Crystal record: ZrReSe4 (C2/m)

The starting structure is that of ReSe2 (P-1), with half of the Re replaced by Zr in one ordered arrangement.

r2SCAN+rVV10: meta-GGA DFT (our DFT code), gave the structure
HSE06: hybrid DFT (our DFT code), at the r2SCAN+rVV10 geometry
rVV10: plane-wave DFT (our DFT code), relaxed for itself

Computing times, on virtual CPUs of a shared AMD EPYC server
Method | k-points | One run
r2SCAN+rVV10 (our DFT code) | 5×5×5 | 60 s on 2 CPUs
r2SCAN+rVV10 (VASP) | 5×5×5 | not given
rVV10 (our DFT code) | 5×5×5 | 80 s on 1 CPU
r2SCAN (our DFT code) | 5×5×5 | 65 s on 1 CPU
MS-PBEl (VASP) | 5×5×5 | not given
HSE06 (our DFT code) | 5×5×5 | 3.2 min on 8 CPUs
One run is the wall time to compute the 12-atom cell from scratch, at fixed geometry with those k-points, plus any analysis of its bands, orbitals and charges, which differs between methods.

HSE06 tends to make a metal's bands too wide and its moments too large, so a GGA is often nearer to measurement. The density of states is a broadened average over interpolated bands, and can be 20% or more from the value at the Fermi level itself.

data_ZrReSe4
_symmetry_space_group_name_H-M 'C2/m'
_symmetry_Int_Tables_number 12
_cell_length_a 12.194
_cell_length_b 6.952
_cell_length_c 6.717
_cell_angle_alpha 90
_cell_angle_beta 107.31
_cell_angle_gamma 90
loop_
_atom_site_label
_atom_site_fract_x
_atom_site_fract_y
_atom_site_fract_z
Se1 0.1154 0.2516 0.2413
Se2 0.3756 0 0.2179
Se3 0.109 0 0.7171
Zr1 0.2596 0 0.4947
Re1 0 0.3014 0.5

Property | Method and value
Formation energy (eV/atom) | r2SCAN+rVV10 gives −0.846, rVV10 gives −0.678
Volume per atom (Å³) | r2SCAN+rVV10 gives 22.65, rVV10 gives 23.36
Bulk modulus (GPa) | rVV10 gives 41
Density of states within 0.4 eV of E_F (states/eV per atom) | r2SCAN+rVV10 gives 0.45, HSE06 gives 0.32, rVV10 gives 0.52
Shear modulus (GPa) | rVV10 gives 18
Highest phonon at Γ (cm⁻¹) | rVV10 gives 267

It has no band gap in r2SCAN+rVV10, and the states at the Fermi level are mainly Se p and Re d. It has none in HSE06 either.

At 0 K, rVV10 finds it unstable, with imaginary vibration at the zone centre (down to 48i cm⁻¹).